Relaxed structures: In3GaN4

One point defect at a time was put into In3GaN4: Ga vacancy; In-on-Ga antisite. The perfect cell has 32 atoms. Its lattice was held, and the atoms relaxed.

A neutral Ga vacancy in In3GaN4 (Pm), 32-atom cell, spin-polarized, relaxed in PBE (Quantum ESPRESSO):
31
Lattice="-5.6429 0 -6.0494 5.6507 0 -6.0566 -5.6468 -6.953 0.0036" pbc="T T T"
N -5.098 -5.215 -11.083
In -0.003 -0.042 -10.104
N -2.08 -3.092 -10.018
N -4.989 -3.46 -8.07
N 0.66 -3.468 -8.093
In -2.836 -0.036 -8.089
N 0.658 -0.017 -8.074
In 2.81 -0.013 -8.053
In -2.837 -3.464 -8.05
N -7.733 -5.215 -7.218
In 0.003 -5.215 -7.065
In -5.631 -5.215 -7.022
N -2.195 -5.215 -6.952
In -5.663 -1.727 -7.013
In -0.016 -1.749 -7.017
N -2.181 -1.735 -6.908
Ga -2.814 -5.215 -5.059
Ga -2.841 -1.808 -5.058
N 0.85 -1.735 -5.051
Ga 2.806 -1.668 -5.062
N -4.808 -5.215 -5.037
N -4.797 -1.742 -5.047
N -2.221 -6.918 -4.17
N -2.221 -3.511 -4.17
In -5.632 -3.475 -4.082
In -0.007 -3.434 -4.051
In 0.015 -0.001 -4.085
N -2.084 -0.384 -3.965
In -2.839 -3.44 -2.036
N 0.656 -0.008 -2.04
N -2.185 -1.742 -0.855

A neutral In-on-Ga antisite in In3GaN4 (Pm), 32-atom cell, relaxed in PBE (Quantum ESPRESSO):
32
Lattice="-5.6429 0 -6.0494 5.6507 0 -6.0566 -5.6468 -6.953 0.0036" pbc="T T T"
N -4.951 -5.215 -11.081
N -2.144 -3.339 -10.13
In -0.039 -0.018 -10.118
N -4.981 -3.457 -8.092
N 0.662 -3.479 -8.069
In -2.823 -0.011 -8.099
N 0.665 -0.02 -8.095
In 2.825 -0.036 -8.053
In -2.822 -3.441 -8.049
N -7.763 -5.215 -7.069
In -5.606 -5.215 -7.05
In -0.044 -5.215 -7.038
In -5.649 -1.737 -7.009
In -0.002 -1.739 -7.012
N -2.217 -5.215 -6.946
N -2.173 -1.716 -6.91
Ga -2.846 -5.215 -5.061
In -8.457 -5.215 -5.03
N -4.828 -5.215 -5.036
Ga -2.831 -1.76 -5.045
N 0.85 -1.753 -5.039
N -4.797 -1.723 -5.035
Ga 2.816 -1.716 -5.049
N -2.237 -6.943 -4.173
N -2.237 -3.487 -4.173
In -5.61 -3.455 -4.058
In -0.043 -3.458 -4.066
N -2.148 -0.138 -4.077
In 0.037 -0.022 -4.062
N -4.988 -6.951 -2.013
In -2.827 -3.466 -2.046
N -2.176 -1.76 -0.858
